Relaxed structures: WSe2

Biaxial strain was applied to WSe2 in the (0001) plane. Positive strain is tensile. The atoms and the rest of the lattice relaxed, so that the only stress is the imposed one.

WSe2 (P63/mmc), -1% biaxial strain in the (0001) plane, relaxed in PBE+D3(BJ) (VASP):
{"group": "P6_3/mmc", "cell": {"a": 3.248, "c": 12.841}, "sites": [["Se", "4f", "1/3", "2/3", 0.6177], ["W", "2c", "1/3", "2/3", 0.25]]}
